Relaxed structures: RuCo3Si8

In RuCo3Si8, every Ru atom was replaced by Ni, Ir or Pt. Each began in the structure of RuCo3Si8, and the atoms and the lattice relaxed within its symmetry.

NiCo3Si8 (Cmmm), relaxed in r2SCAN (VASP):
{"group": "Cmmm", "cell": {"a": 7.534, "b": 10.646, "c": 3.758}, "sites": [["Co", "2d", 0, 0, 0.5], ["Co", "4e", 0.25, 0.25, 0], ["Ni", "2c", 0, 0.5, 0.5], ["Si", "4i", 0, 0.1247, 0], ["Si", "4i", 0, 0.3722, 0], ["Si", "8q", 0.2465, 0.126, 0.5]]}

IrCo3Si8 (Cmmm), relaxed in r2SCAN (VASP):
{"group": "Cmmm", "cell": {"a": 7.608, "b": 10.919, "c": 3.803}, "sites": [["Co", "2d", 0, 0, 0.5], ["Co", "4e", 0.25, 0.25, 0], ["Ir", "2c", 0, 0.5, 0.5], ["Si", "4i", 0, 0.1236, 0], ["Si", "4i", 0, 0.3619, 0], ["Si", "8q", 0.2388, 0.1306, 0.5]]}

PtCo3Si8 (Cmmm), relaxed in r2SCAN (VASP):
{"group": "Cmmm", "cell": {"a": 7.619, "b": 11.001, "c": 3.795}, "sites": [["Co", "2d", 0, 0, 0.5], ["Co", "4e", 0.25, 0.25, 0], ["Pt", "2c", 0, 0.5, 0.5], ["Si", "4i", 0, 0.1226, 0], ["Si", "4i", 0, 0.3595, 0], ["Si", "8q", 0.2362, 0.1313, 0.5]]}
